La2FeO2S2 (C2/m)

The starting structure is that of La2FeO2Se2 (C2/m), with Se replaced by S.

We optimised the atoms and lattice with plane-wave PBEsol in VASP, keeping the symmetry. For comparison we relaxed it with the machine-learned potential PET-OMat-S.

Computing times, on virtual CPUs of a shared server
Method | k-points | One run
PBEsol (VASP) | 7×7×5 | 4.2 min on 8 CPUs
PET-OMat-S | n/a | under 1 s on 1 CPU
One run is the wall time to compute the 7-atom cell from scratch, at fixed geometry with those k-points, plus any analysis of its bands, orbitals and charges, which differs between methods.

The formation energy's elemental references include the S8 molecule. The spins were started parallel, and another order may lie lower.

The crystal is monoclinic, C2/m (No. 12), with a = 11.042 Å, b = 3.882 Å, c = 6.778 Å, β = 120.9°. Its sites are O 4i (0.1942, 0, 0.084); S 4i (0.5554, 0, 0.309); Fe 2a (0, 0, 0); La 4i (0.1884, 0, 0.727). La has 3 O at 2.32 to 2.39 Å; Fe has 2 O at 1.91 and 4 S at 2.69 Å.

At 0 K, PET-OMat-S finds no imaginary vibration in a supercell of 56 atoms.

Property | PBEsol | PET-OMat-S
Band gap (eV) | 0.22 | n/a
Formation energy (eV/atom) | −2.278 | n/a
Spin moment per atom (μB) | 0.57 | n/a
Volume per atom (Å³) | 17.80 | 18.99
Bulk modulus (GPa) | n/a | 84

The PBEsol gap is so narrow that the bands may be crossed or inverted.